Relaxed structures from a DFT study of P on N's site in Si2CN4 (Aea2)

They can include metastable forms and reference structures, such as a clean host or a free molecule. Learned potentials proposed many of the starting structures, and made any amorphous part.

A periodic cell (C12N47PSi24), relaxed in DD-RSH-CAM:
84
Lattice="10.9346 0 0 5.4673 -6.963 -7.2743 5.4673 6.963 -7.2743" pbc="T T T"
C 16.404 0.018 -14.36
N 19.37 -1.167 -11.943
N 13.881 -1.147 -11.905
C 13.684 0.03 -11.911
C 19.075 -0.011 -11.895
N 13.493 1.206 -11.874
N 18.768 1.138 -11.808
Si 7.69 -4.146 -9.691
Si 13.163 -4.145 -9.689
Si 10.431 -2.805 -9.699
Si 15.882 -2.825 -9.691
Si 11.459 2.844 -9.704
Si 16.948 2.78 -9.716
Si 8.717 4.136 -9.694
Si 14.21 4.147 -9.692
N 10.735 -1.156 -9.489
N 16.21 -1.193 -9.465
C 10.939 0.02 -9.522
C 16.427 -0.024 -9.504
N 16.645 1.144 -9.497
N 11.143 1.194 -9.51
N 11.663 -3.741 -8.933
N 17.128 -3.74 -8.932
N 8.932 -3.213 -8.943
N 14.389 -3.21 -8.924
N 7.496 3.191 -8.928
N 12.953 3.24 -8.937
N 15.685 3.646 -8.944
N 10.222 3.767 -8.932
Si 11.489 -4.134 -7.269
Si 8.76 -2.825 -7.279
Si 14.19 -2.772 -7.271
Si 7.716 2.778 -7.271
Si 13.125 2.839 -7.278
Si 15.907 3.931 -7.286
Si 10.399 4.166 -7.27
Si 5.989 -4.027 -7.25
N 11.129 -5.77 -7.066
N 8.39 -1.196 -7.058
N 13.704 -1.165 -7.113
C 8.288 -0.011 -7.095
C 13.59 0.02 -7.109
N 8.195 1.176 -7.091
N 13.464 1.204 -7.068
N 5.537 5.535 -7.138
N 10.74 5.805 -7.068
C 5.418 6.686 -6.985
P 15.811 -5.746 -6.499
N 12.996 -3.767 -6.503
N 7.522 -3.746 -6.516
N 10.257 -3.193 -6.511
N 15.73 -2.98 -6.515
N 6.186 3.018 -6.503
N 11.639 3.237 -6.506
N 14.393 3.737 -6.512
N 8.894 3.786 -6.51
Si 13.125 -4.167 -4.837
Si 7.667 -4.122 -4.845
Si 4.921 -2.764 -4.816
Si 10.408 -2.796 -4.845
Si 6.031 2.788 -4.808
Si 11.479 2.836 -4.842
Si 14.227 4.148 -4.846
Si 8.745 4.172 -4.841
C 10.947 0.02 -4.654
N 10.746 -1.154 -4.641
N 11.15 1.195 -4.628
N 5.175 -1.14 -4.456
C 5.449 0.016 -4.492
N 5.717 1.175 -4.467
N 6.174 -3.702 -4.087
N 11.633 -3.737 -4.086
N 3.432 -3.24 -4.082
N 8.901 -3.172 -4.092
N 7.526 3.225 -4.078
N 12.988 3.215 -4.085
N 4.8 3.769 -4.096
N 10.247 3.773 -4.085
N 2.876 -1.19 -2.219
C 2.707 -0.01 -2.225
C 8.259 0.004 -2.207
N 2.532 1.17 -2.19
N 8.009 1.167 -2.237
N 8.507 -1.164 -2.146

A periodic cell (C12N47PSi24, charge -1, net moment 1 μB), relaxed in DD-RSH-CAM:
84
Lattice="10.9346 0 0 5.4673 -6.963 -7.2743 5.4673 6.963 -7.2743" pbc="T T T"
C 16.389 0.019 -14.353
N 19.374 -1.162 -11.91
N 13.884 -1.144 -11.882
C 13.678 0.031 -11.897
C 19.078 -0.008 -11.887
N 13.495 1.208 -11.854
N 18.747 1.135 -11.805
Si 7.676 -4.136 -9.685
Si 13.152 -4.145 -9.68
Si 10.416 -2.808 -9.692
Si 15.881 -2.832 -9.676
Si 11.447 2.846 -9.693
Si 16.924 2.794 -9.699
Si 8.698 4.141 -9.684
Si 14.202 4.141 -9.68
N 10.731 -1.157 -9.489
N 16.201 -1.191 -9.465
C 10.93 0.019 -9.516
C 16.412 -0.021 -9.503
N 16.622 1.148 -9.498
N 11.129 1.194 -9.492
N 11.651 -3.739 -8.924
N 17.126 -3.737 -8.921
N 8.92 -3.204 -8.931
N 14.377 -3.205 -8.919
N 7.484 3.185 -8.923
N 12.939 3.239 -8.926
N 15.663 3.649 -8.931
N 10.207 3.768 -8.923
Si 11.473 -4.128 -7.259
Si 8.736 -2.821 -7.266
Si 14.186 -2.783 -7.259
Si 7.684 2.795 -7.257
Si 13.131 2.848 -7.265
Si 15.933 4.041 -7.272
Si 10.386 4.163 -7.261
Si 5.952 -4.104 -7.226
N 5.719 5.513 -7.227
C 5.845 6.731 -7.218
N 11.11 -5.768 -7.06
N 8.393 -1.182 -7.056
N 13.695 -1.166 -7.113
C 8.28 0.002 -7.089
C 13.583 0.019 -7.104
N 8.179 1.188 -7.082
N 13.455 1.203 -7.059
N 10.731 5.806 -7.06
P 15.86 -5.877 -6.589
N 12.975 -3.761 -6.493
N 7.505 -3.736 -6.507
N 10.241 -3.189 -6.503
N 15.715 -2.983 -6.51
N 6.157 3.003 -6.496
N 11.629 3.236 -6.5
N 8.883 3.787 -6.497
N 14.386 3.752 -6.51
Si 14.224 4.154 -4.851
Si 13.117 -4.171 -4.829
Si 7.648 -4.124 -4.845
Si 4.906 -2.78 -4.819
Si 10.392 -2.798 -4.834
Si 6.015 2.782 -4.811
Si 11.473 2.843 -4.835
Si 8.73 4.173 -4.829
N 10.725 -1.15 -4.637
C 10.937 0.023 -4.647
N 11.149 1.196 -4.626
N 5.162 -1.149 -4.455
C 5.439 0.007 -4.485
N 5.712 1.164 -4.453
N 6.162 -3.701 -4.072
N 11.62 -3.734 -4.077
N 3.418 -3.241 -4.07
N 8.885 -3.174 -4.084
N 7.51 3.225 -4.069
N 12.978 3.228 -4.082
N 4.785 3.755 -4.083
N 10.235 3.77 -4.075
N 2.877 -1.182 -2.217
N 8.469 -1.167 -2.156
C 2.71 -0.001 -2.229
C 8.238 0.003 -2.202
N 2.569 1.184 -2.232
N 7.987 1.167 -2.233

A periodic cell (C12N47PSi24, charge -2), relaxed in DD-RSH-CAM:
84
Lattice="10.9346 0 0 5.4673 -6.963 -7.2743 5.4673 6.963 -7.2743" pbc="T T T"
C 16.402 0.015 -14.306
N 13.804 -1.178 -11.913
N 19.305 -1.159 -11.87
C 13.644 0.005 -11.915
C 19.147 0.026 -11.904
N 13.505 1.189 -11.86
N 18.961 1.204 -11.878
Si 13.134 -4.179 -9.672
Si 10.397 -2.823 -9.676
Si 15.835 -2.797 -9.689
Si 16.959 2.767 -9.7
Si 11.407 2.854 -9.666
Si 14.201 4.1 -9.681
Si 7.643 -4.237 -9.628
Si 8.631 4.307 -9.61
N 10.732 -1.166 -9.452
N 15.923 -1.124 -9.513
C 10.903 0.016 -9.469
C 16.343 -0.012 -9.546
N 16.753 1.102 -9.545
N 11.076 1.198 -9.436
N 11.641 -3.755 -8.914
N 17.131 -3.554 -8.929
N 8.918 -3.244 -8.923
N 14.355 -3.243 -8.91
N 7.517 3.118 -8.939
N 12.922 3.234 -8.919
N 15.634 3.541 -8.941
N 10.199 3.824 -8.917
N 6.021 5.396 -7.683
Si 5.99 -4.129 -7.299
Si 8.735 -2.836 -7.27
Si 14.199 -2.8 -7.251
Si 7.68 2.795 -7.265
Si 13.167 2.876 -7.253
Si 15.997 4.1 -7.338
Si 10.39 4.17 -7.252
Si 11.474 -4.134 -7.244
N 8.431 -1.182 -7.089
N 13.808 -1.146 -7.095
C 8.261 -0.005 -7.074
C 13.662 0.037 -7.089
N 13.508 1.222 -7.05
P 5.322 -6.149 -7.001
N 11.148 -5.776 -7.022
N 8.104 1.173 -7.013
N 10.736 5.805 -6.98
N 7.494 -3.707 -6.487
N 12.968 -3.731 -6.482
N 10.239 -3.201 -6.495
N 15.693 -3.134 -6.483
N 6.164 3.063 -6.481
N 11.652 3.243 -6.493
N 8.896 3.754 -6.493
N 14.424 3.829 -6.52
Si 7.635 -4.141 -4.844
Si 13.153 -4.107 -4.809
Si 4.904 -2.795 -4.81
Si 10.389 -2.817 -4.827
Si 5.995 2.794 -4.81
Si 11.486 2.832 -4.826
Si 8.718 4.145 -4.836
Si 14.211 4.159 -4.832
N 11.106 1.186 -4.653
N 5.321 -1.172 -4.577
N 10.725 -1.168 -4.626
C 10.924 0.008 -4.649
C 5.458 0.008 -4.542
N 5.616 1.188 -4.473
N 6.137 -3.755 -4.062
N 11.625 -3.757 -4.081
N 8.876 -3.194 -4.084
N 7.506 3.189 -4.063
N 12.997 3.169 -4.07
N 4.79 3.794 -4.08
N 10.229 3.767 -4.084
N 3.397 -3.12 -4.033
C 8.242 -0.032 -2.194
N 7.95 1.125 -2.228
N 8.509 -1.196 -2.15
N 2.773 -1.1 -2.044
N 2.304 1.156 -1.948
C 2.088 -0.08 -1.61
C 0.881 -0.357 -0.598

A periodic cell (C12N47PSi24, charge -3, net moment 1 μB), relaxed in DD-RSH-CAM:
84
Lattice="10.9346 0 0 5.4673 -6.963 -7.2743 5.4673 6.963 -7.2743" pbc="T T T"
C 16.399 0.01 -14.313
N 13.816 -1.176 -11.909
N 19.314 -1.161 -11.865
C 13.646 0.006 -11.928
C 19.147 0.022 -11.904
N 13.508 1.19 -11.875
N 18.945 1.197 -11.877
Si 13.136 -4.175 -9.677
Si 10.396 -2.828 -9.683
Si 15.836 -2.79 -9.69
Si 16.955 2.782 -9.697
Si 11.412 2.857 -9.667
Si 14.209 4.101 -9.681
Si 7.637 -4.258 -9.618
C 16.319 0.002 -9.559
N 16.726 1.116 -9.553
Si 8.615 4.329 -9.607
N 10.753 -1.17 -9.47
N 15.896 -1.11 -9.534
C 10.922 0.012 -9.484
N 11.096 1.193 -9.446
N 11.642 -3.757 -8.916
N 17.139 -3.513 -8.927
N 8.919 -3.228 -8.934
N 14.35 -3.232 -8.916
N 7.518 3.103 -8.943
N 12.929 3.233 -8.918
N 15.645 3.57 -8.94
N 10.199 3.813 -8.92
N 6.084 5.391 -7.497
Si 5.982 -4.142 -7.309
Si 8.736 -2.836 -7.28
Si 14.201 -2.805 -7.252
Si 7.666 2.796 -7.268
Si 13.173 2.883 -7.25
Si 16.035 4.135 -7.32
Si 10.38 4.163 -7.26
Si 11.474 -4.139 -7.248
N 8.46 -1.178 -7.089
N 13.792 -1.149 -7.098
C 8.289 -0.001 -7.081
C 13.652 0.035 -7.092
N 13.502 1.22 -7.055
P 5.303 -6.133 -7.036
N 11.151 -5.782 -7.028
N 8.138 1.177 -7.026
N 10.735 5.8 -6.984
N 7.492 -3.688 -6.491
N 12.967 -3.735 -6.484
N 10.24 -3.208 -6.498
N 15.693 -3.119 -6.485
N 6.141 2.982 -6.489
N 11.65 3.243 -6.497
N 8.893 3.746 -6.491
N 14.426 3.829 -6.521
Si 7.629 -4.141 -4.858
Si 13.155 -4.109 -4.808
Si 4.901 -2.803 -4.811
Si 10.387 -2.82 -4.831
Si 5.992 2.777 -4.815
Si 11.49 2.834 -4.827
Si 8.715 4.146 -4.841
Si 14.213 4.153 -4.838
C 10.921 0.008 -4.654
N 11.1 1.185 -4.665
N 5.317 -1.178 -4.566
N 10.719 -1.169 -4.639
C 5.459 0 -4.512
N 5.626 1.178 -4.422
N 11.625 -3.756 -4.085
N 6.142 -3.75 -4.06
N 8.876 -3.2 -4.086
N 7.503 3.191 -4.068
N 12.996 3.172 -4.074
N 4.791 3.783 -4.084
N 10.228 3.767 -4.086
N 3.4 -3.131 -4.036
N 8.487 -1.195 -2.17
C 8.238 -0.028 -2.205
N 7.953 1.131 -2.239
N 2.744 -1.11 -2.042
N 2.296 1.168 -1.915
C 2.019 -0.091 -1.553
C 0.931 -0.341 -0.597

A periodic cell (C12N47PSi24, charge -4), relaxed in DD-RSH-CAM:
84
Lattice="10.9346 0 0 5.4673 -6.963 -7.2743 5.4673 6.963 -7.2743" pbc="T T T"
C 15.739 0.075 -13.762
C 20.761 -0.182 -13.414
C 14.51 0.116 -12.644
C 19.542 -0.192 -12.342
N 14.014 1.279 -12.346
N 14.118 -1.017 -12.127
N 19.228 -1.361 -11.888
N 18.958 0.908 -11.926
Si 7.681 -4.168 -9.666
Si 13.165 -4.097 -9.7
Si 10.447 -2.863 -9.699
Si 15.888 -2.786 -9.692
Si 11.512 2.843 -9.741
Si 16.958 2.844 -9.694
Si 8.777 4.107 -9.73
Si 14.243 4.164 -9.696
C 10.976 -0.01 -9.589
N 11.146 1.174 -9.575
N 10.808 -1.195 -9.548
N 16.212 -1.136 -9.47
C 16.386 0.043 -9.469
N 16.537 1.224 -9.38
N 11.655 -3.816 -8.909
N 17.129 -3.709 -8.929
N 8.94 -3.221 -8.936
N 14.394 -3.183 -8.913
N 7.532 3.21 -8.937
N 13.006 3.199 -8.943
N 10.282 3.787 -8.943
N 15.747 3.84 -8.901
Si 8.817 -2.771 -7.277
Si 13.071 2.76 -7.282
Si 7.667 2.853 -7.267
Si 11.421 -4.296 -7.2
Si 6.01 -3.994 -7.23
Si 14.182 -2.846 -7.231
N 8.539 -1.104 -7.153
N 13.164 1.074 -7.175
Si 15.788 4.163 -7.173
Si 10.392 4.27 -7.24
C 13.42 -0.085 -7.123
C 8.221 0.041 -7.136
N 7.901 1.184 -7.082
N 13.632 -1.25 -7.038
N 10.576 5.865 -6.954
N 10.849 -5.778 -6.849
N 15.786 5.743 -6.706
N 15.788 -2.835 -6.562
N 12.989 -3.865 -6.516
N 7.536 -3.601 -6.528
N 10.316 -3.095 -6.519
N 6.183 3.254 -6.499
N 11.624 3.255 -6.504
N 14.375 3.45 -6.478
N 8.92 3.686 -6.514
P 4.764 -5.468 -6.195
Si 13.294 -4.43 -4.892
Si 7.862 -4.217 -4.928
Si 14.202 4.043 -4.856
Si 8.804 4.315 -4.902
Si 10.524 -2.858 -4.834
Si 5.002 -2.819 -4.838
Si 6.075 2.846 -4.837
Si 11.462 2.824 -4.846
N 5.864 1.157 -4.653
N 11.035 1.173 -4.712
C 5.563 0.001 -4.572
C 10.967 -0.018 -4.645
N 10.89 -1.204 -4.54
N 5.267 -1.15 -4.45
N 11.74 -3.838 -4.095
N 6.318 -3.713 -4.11
N 3.509 -3.303 -4.095
N 9.001 -3.176 -4.072
N 12.988 3.046 -4.074
N 7.54 3.352 -4.076
N 4.779 3.641 -4.06
N 10.261 3.763 -4.064
N 2.92 -1.198 -2.295
C 8.228 0.028 -2.27
N 8.086 1.21 -2.326
N 8.373 -1.157 -2.217
C 2.715 -0.03 -2.199
N 2.49 1.14 -2.08
